Crystal record: LaGe2TaO6 (C2/m)

This crystal was modelled from LaPb2TaO6 (C2/m; itself made from Ba2BiTaO6 by substitution) by replacing Pb by Ge.

Method
We optimised the atoms and lattice with plane-wave PBEsol in VASP, keeping the symmetry. We then ran the hybrid HSE06@PBE (GPAW) on the result. For comparison we relaxed it with the machine-learned potential MACE-MPA-0.

Computing times, on virtual CPUs of a shared server
Method | k-points | One run
PBEsol (VASP) | 5×5×5 | not given
HSE06@PBE (GPAW) | 3×3×3 | 6.2 min on 4 CPUs
MACE-MPA-0 | n/a | under 1 s on 1 CPU
One run is the wall time to compute the 10-atom cell from scratch, at fixed geometry with those k-points, plus any analysis of its bands, orbitals and charges, which differs between methods.

A machine-learned potential finds that this structure, once disturbed, distorts and gains at least 97 meV per atom. The HSE06@PBE k-mesh misses a band edge, which was reached by a step of 0.77 eV along the PBEsol bands.

Structure
The crystal is monoclinic (C2/m). Its primitive cell in POSCAR format:
LaGe2TaO6
1.0
2.8391 -4.8345 -0.1965
5.6052 -0.1234 -0.1965
-3.0423 1.7863 5.6447
O La Ta Ge
6 1 1 2
Direct
0.6749 0.16 0.1283
0.3251 0.84 0.8717
0.16 0.6749 0.1283
0.2831 0.2831 0.701
0.84 0.3251 0.8717
0.7169 0.7169 0.299
0 0 0.5
0.5 0.5 0
0.226 0.226 0.1282
0.774 0.774 0.8718

Stability
At 0 K, MACE-MPA-0 finds it unstable, with imaginary vibration at the zone centre (down to 80i cm⁻¹).

Properties
Property | PBEsol | HSE06@PBE | MACE-MPA-0
Band gap (eV) | 1.90 | 3.08 | n/a
Formation energy (eV/atom) | −2.279 | n/a | −2.360
Volume per atom (Å³) | 14.72 | n/a | 15.09
Bulk modulus (GPa) | n/a | n/a | 82

In PBEsol the gap is indirect; the valence edge is mainly O p and Ge s; the conduction edge is mainly Ge p.